Relaxed structures: In2S3

In In2S3, a fraction x of the S atoms was replaced by Se. Every composition used one cell of 10 atoms with 6 of these sites, and the atoms and the lattice relaxed.

In2S3 (Cm), relaxed in r2SCAN+D3(BJ) (our DFT code):
{"group": "Cm", "cell": {"a": 6.676, "b": 3.78, "c": 9.313, "beta": 104.38}, "sites": [["In", "2a", 0.3165, 0.5, 0.3935], ["In", "2a", 0.4984, 0.5, 0.992], ["S", "2a", 0.1264, 0.5, 0.8579], ["S", "2a", 0.192, 0, 0.5271], ["S", "2a", 0.4684, 0, 0.1928]]}

In2S3 (Cm), relaxed in optPBE-vdW (VASP):
{"group": "Cm", "cell": {"a": 6.81, "b": 3.851, "c": 9.52, "beta": 105.19}, "sites": [["In", "2a", 0.3126, 0.5, 0.3958], ["In", "2a", 0.4983, 0.5, 0.9914], ["S", "2a", 0.125, 0.5, 0.8572], ["S", "2a", 0.1891, 0, 0.5281], ["S", "2a", 0.4768, 0, 0.1908]]}

In2S3 (Cm), relaxed in r2SCAN+D3(BJ)-ATM (our DFT code):
{"group": "Cm", "cell": {"a": 6.685, "b": 3.784, "c": 9.377, "beta": 104.37}, "sites": [["In", "2a", 0.3159, 0.5, 0.3926], ["In", "2a", 0.4984, 0.5, 0.9931], ["S", "2a", 0.1267, 0.5, 0.8598], ["S", "2a", 0.1912, 0, 0.5251], ["S", "2a", 0.4695, 0, 0.1927]]}

In2S3 (Cm), relaxed in HSE06+D3(BJ) (our DFT code):
{"group": "Cm", "cell": {"a": 6.622, "b": 3.749, "c": 9.069, "beta": 104.68}, "sites": [["In", "2a", 0.0025, 0, 0.0116], ["In", "2a", 0.1825, 0, 0.6027], ["S", "2a", 0.0312, 0.5, 0.8074], ["S", "2a", 0.3063, 0.5, 0.4666], ["S", "2a", 0.3757, 0, 0.1484]]}

In4SeS5 (Cm), relaxed in rVV10 (our DFT code):
{"group": "Cm", "cell": {"a": 18.244, "b": 3.892, "c": 6.874, "beta": 95.79}, "sites": [["In", "2a", 0.0041, 0, 0.9981], ["In", "2a", 0.0046, 0.5, 0.5038], ["In", "2a", 0.3, 0.5, 0.6144], ["In", "2a", 0.3001, 0, 0.1154], ["S", "2a", 0.0722, 0, 0.6954], ["S", "2a", 0.2335, 0, 0.4259], ["S", "2a", 0.2339, 0.5, 0.925], ["S", "2a", 0.4033, 0.5, 0.3822], ["S", "2a", 0.4037, 0, 0.8824], ["Se", "2a", 0.0813, 0.5, 0.1975]]}

In4SeS5 (Cm), relaxed in r2SCAN+D3(BJ)-ATM (our DFT code):
{"group": "Cm", "cell": {"a": 18.496, "b": 3.814, "c": 6.732, "beta": 96.23}, "sites": [["In", "2a", 0.0011, 0, 0.997], ["In", "2a", 0.0014, 0.5, 0.502], ["In", "2a", 0.3036, 0.5, 0.6186], ["In", "2a", 0.3041, 0, 0.1199], ["S", "2a", 0.0668, 0, 0.6941], ["S", "2a", 0.2389, 0, 0.4292], ["S", "2a", 0.2395, 0.5, 0.9289], ["S", "2a", 0.4025, 0.5, 0.3765], ["S", "2a", 0.4031, 0, 0.8769], ["Se", "2a", 0.0757, 0.5, 0.1971]]}

In4SeS5 (Cm), relaxed in HSE06+D3(BJ) (our DFT code):
{"group": "Cm", "cell": {"a": 17.854, "b": 3.778, "c": 6.666, "beta": 96.51}, "sites": [["In", "2a", 0.0032, 0, 0.9982], ["In", "2a", 0.0039, 0.5, 0.5034], ["In", "2a", 0.3014, 0, 0.1192], ["In", "2a", 0.3016, 0.5, 0.6184], ["S", "2a", 0.0712, 0, 0.6963], ["S", "2a", 0.2349, 0, 0.4282], ["S", "2a", 0.2351, 0.5, 0.9268], ["S", "2a", 0.4026, 0.5, 0.3753], ["S", "2a", 0.4028, 0, 0.8756], ["Se", "2a", 0.08, 0.5, 0.1988]]}

In4Se3S3 (Cm), relaxed in rVV10 (our DFT code):
{"group": "Cm", "cell": {"a": 18.545, "b": 3.946, "c": 6.993, "beta": 95.51}, "sites": [["In", "2a", 0.0021, 0, 0.9995], ["In", "2a", 0.0113, 0.5, 0.5103], ["In", "2a", 0.2933, 0.5, 0.6042], ["In", "2a", 0.305, 0, 0.1171], ["S", "2a", 0.0732, 0, 0.7027], ["S", "2a", 0.2321, 0, 0.4169], ["S", "2a", 0.4065, 0, 0.8856], ["Se", "2a", 0.0801, 0.5, 0.1955], ["Se", "2a", 0.2289, 0.5, 0.9258], ["Se", "2a", 0.4042, 0.5, 0.3825]]}

In4Se3S3 (Cm), relaxed in optPBE-vdW (VASP):
{"group": "Cm", "cell": {"a": 19.016, "b": 3.94, "c": 6.98, "beta": 95.01}, "sites": [["In", "2a", 0.0003, 0, 0.001], ["In", "2a", 0.0084, 0.5, 0.5105], ["In", "2a", 0.2946, 0.5, 0.6015], ["In", "2a", 0.3077, 0, 0.1158], ["S", "2a", 0.0687, 0, 0.7013], ["S", "2a", 0.2358, 0, 0.4147], ["S", "2a", 0.4076, 0, 0.8888], ["Se", "2a", 0.076, 0.5, 0.1954], ["Se", "2a", 0.2335, 0.5, 0.9262], ["Se", "2a", 0.4041, 0.5, 0.385]]}

In4Se3S3 (Cm), relaxed in r2SCAN+D3(BJ)-ATM (our DFT code):
{"group": "Cm", "cell": {"a": 18.812, "b": 3.867, "c": 6.838, "beta": 95.91}, "sites": [["In", "2a", 0.0012, 0, 0.0008], ["In", "2a", 0.1917, 0.5, 0.8804], ["In", "2a", 0.2024, 0, 0.3922], ["In", "2a", 0.4919, 0, 0.4915], ["S", "2a", 0.0944, 0.5, 0.118], ["S", "2a", 0.2619, 0.5, 0.5806], ["S", "2a", 0.4326, 0.5, 0.2976], ["Se", "2a", 0.0962, 0, 0.6211], ["Se", "2a", 0.2654, 0, 0.0723], ["Se", "2a", 0.4257, 0, 0.8053]]}

In4Se3S3 (Cm), relaxed in HSE06+D3(BJ) (our DFT code):
{"group": "Cm", "cell": {"a": 18.136, "b": 3.825, "c": 6.765, "beta": 96.39}, "sites": [["In", "2a", 0.0004, 0, 0.9991], ["In", "2a", 0.0111, 0.5, 0.5092], ["In", "2a", 0.2963, 0.5, 0.6101], ["In", "2a", 0.3055, 0, 0.1203], ["S", "2a", 0.0721, 0, 0.7048], ["S", "2a", 0.2343, 0, 0.4203], ["S", "2a", 0.4045, 0, 0.8782], ["Se", "2a", 0.0786, 0.5, 0.1951], ["Se", "2a", 0.2297, 0.5, 0.9264], ["Se", "2a", 0.4041, 0.5, 0.3766]]}

In4Se5S (Cm), relaxed in rVV10 (our DFT code):
{"group": "Cm", "cell": {"a": 18.752, "b": 4.0, "c": 7.1, "beta": 95.67}, "sites": [["In", "2a", 0.0087, 0, 0.9982], ["In", "2a", 0.0089, 0.5, 0.5059], ["In", "2a", 0.2992, 0, 0.1164], ["In", "2a", 0.3, 0.5, 0.6159], ["S", "2a", 0.0727, 0, 0.6956], ["Se", "2a", 0.081, 0.5, 0.1978], ["Se", "2a", 0.2277, 0.5, 0.9236], ["Se", "2a", 0.2277, 0, 0.4259], ["Se", "2a", 0.4054, 0, 0.8804], ["Se", "2a", 0.4054, 0.5, 0.3804]]}

In4Se5S (Cm), relaxed in r2SCAN+D3(BJ)-ATM (our DFT code):
{"group": "Cm", "cell": {"a": 19.04, "b": 3.912, "c": 6.936, "beta": 95.96}, "sites": [["In", "2a", 0.0053, 0.5, 0.504], ["In", "2a", 0.0054, 0, 0.9971], ["In", "2a", 0.3034, 0.5, 0.6187], ["In", "2a", 0.3036, 0, 0.1201], ["S", "2a", 0.0667, 0, 0.6937], ["Se", "2a", 0.0749, 0.5, 0.1969], ["Se", "2a", 0.2337, 0, 0.4279], ["Se", "2a", 0.2342, 0.5, 0.9272], ["Se", "2a", 0.4045, 0.5, 0.3774], ["Se", "2a", 0.405, 0, 0.8773]]}

In4Se5S (Cm), relaxed in HSE06+D3(BJ) (our DFT code):
{"group": "Cm", "cell": {"a": 18.337, "b": 3.87, "c": 6.856, "beta": 96.31}, "sites": [["In", "2a", 0.1983, 0, 0.3812], ["In", "2a", 0.1992, 0.5, 0.8805], ["In", "2a", 0.492, 0, 0.4938], ["In", "2a", 0.4923, 0.5, 0.0008], ["S", "2a", 0.4287, 0.5, 0.3035], ["Se", "2a", 0.0953, 0.5, 0.1254], ["Se", "2a", 0.0953, 0, 0.6258], ["Se", "2a", 0.2708, 0, 0.0754], ["Se", "2a", 0.2708, 0.5, 0.5729], ["Se", "2a", 0.4205, 0, 0.8007]]}

In2Se3 (Cm), relaxed in r2SCAN+D3(BJ) (our DFT code):
{"group": "Cm", "cell": {"a": 6.98, "b": 3.939, "c": 9.804, "beta": 104.85}, "sites": [["In", "2a", 0.3154, 0.5, 0.3945], ["In", "2a", 0.4958, 0.5, 0.992], ["Se", "2a", 0.1221, 0.5, 0.8531], ["Se", "2a", 0.1926, 0, 0.5318], ["Se", "2a", 0.4759, 0, 0.1919]]}

In2Se3 (Cm), relaxed in rVV10 (our DFT code):
{"group": "Cm", "cell": {"a": 7.16, "b": 4.036, "c": 9.769, "beta": 105.99}, "sites": [["In", "2a", 0.3155, 0.5, 0.4017], ["In", "2a", 0.4946, 0.5, 0.9861], ["Se", "2a", 0.1176, 0.5, 0.8425], ["Se", "2a", 0.1956, 0, 0.5427], ["Se", "2a", 0.4785, 0, 0.1902]]}

In2Se3 (Cm), relaxed in r2SCAN+D3(BJ)-ATM (our DFT code):
{"group": "Cm", "cell": {"a": 6.989, "b": 3.944, "c": 9.868, "beta": 104.88}, "sites": [["In", "2a", 0.3148, 0.5, 0.3938], ["In", "2a", 0.4959, 0.5, 0.9928], ["Se", "2a", 0.1223, 0.5, 0.8549], ["Se", "2a", 0.1919, 0, 0.5302], ["Se", "2a", 0.4768, 0, 0.1916]]}

In2Se3 (Cm), relaxed in HSE06+D3(BJ) (our DFT code):
{"group": "Cm", "cell": {"a": 6.906, "b": 3.9, "c": 9.494, "beta": 104.98}, "sites": [["In", "2a", 0.3177, 0.5, 0.3981], ["In", "2a", 0.495, 0.5, 0.9881], ["Se", "2a", 0.12, 0.5, 0.8453], ["Se", "2a", 0.1957, 0, 0.5396], ["Se", "2a", 0.4734, 0, 0.1923]]}
